Relaxed structures: FeAsS

Hydrostatic pressure was applied to FeAsS. The atoms and the lattice relaxed at each pressure.

FeAsS (P21/c), relaxed in r2SCAN (VASP):
{"group": "P2_1/c", "cell": {"a": 5.697, "b": 5.643, "c": 5.715, "beta": 111.74}, "sites": [["As", "4e", 0.3528, 0.1306, 0.6287], ["Fe", "4e", 0.213, 0.5085, 0.704], ["S", "4e", 0.1525, 0.6304, 0.3224]]}

FeAsS (P21/c), at 1.5 GPa, relaxed in r2SCAN (VASP):
{"group": "P2_1/c", "cell": {"a": 5.679, "b": 5.626, "c": 5.698, "beta": 111.79}, "sites": [["As", "4e", 0.3528, 0.1309, 0.6286], ["Fe", "4e", 0.2131, 0.5086, 0.7039], ["S", "4e", 0.1527, 0.6305, 0.3222]]}

FeAsS (P21/c), at 1.5 GPa, relaxed in PBEsol (VASP):
{"group": "P2_1/c", "cell": {"a": 5.644, "b": 5.578, "c": 5.667, "beta": 112.24}, "sites": [["As", "4e", 0.3536, 0.1331, 0.6278], ["Fe", "4e", 0.212, 0.509, 0.7026], ["S", "4e", 0.1522, 0.6336, 0.3222]]}

FeAsS (P21/c), at 3 GPa, relaxed in r2SCAN (VASP):
{"group": "P2_1/c", "cell": {"a": 5.661, "b": 5.61, "c": 5.681, "beta": 111.83}, "sites": [["As", "4e", 0.3528, 0.1311, 0.6286], ["Fe", "4e", 0.2131, 0.5086, 0.7038], ["S", "4e", 0.1529, 0.6307, 0.322]]}

FeAsS (P21/c), at 3 GPa, relaxed in PBEsol (VASP):
{"group": "P2_1/c", "cell": {"a": 5.627, "b": 5.563, "c": 5.651, "beta": 112.28}, "sites": [["As", "4e", 0.3536, 0.1331, 0.6277], ["Fe", "4e", 0.2121, 0.509, 0.7025], ["S", "4e", 0.1524, 0.6337, 0.322]]}

FeAsS (P21/c), at 4.5 GPa, relaxed in r2SCAN (VASP):
{"group": "P2_1/c", "cell": {"a": 5.645, "b": 5.594, "c": 5.665, "beta": 111.87}, "sites": [["As", "4e", 0.3528, 0.1312, 0.6286], ["Fe", "4e", 0.2131, 0.5086, 0.7037], ["S", "4e", 0.153, 0.6308, 0.3218]]}

FeAsS (P21/c), at 4.5 GPa, relaxed in PBEsol (VASP):
{"group": "P2_1/c", "cell": {"a": 5.611, "b": 5.549, "c": 5.636, "beta": 112.32}, "sites": [["As", "4e", 0.3535, 0.1333, 0.6277], ["Fe", "4e", 0.2122, 0.509, 0.7025], ["S", "4e", 0.1526, 0.6337, 0.3217]]}
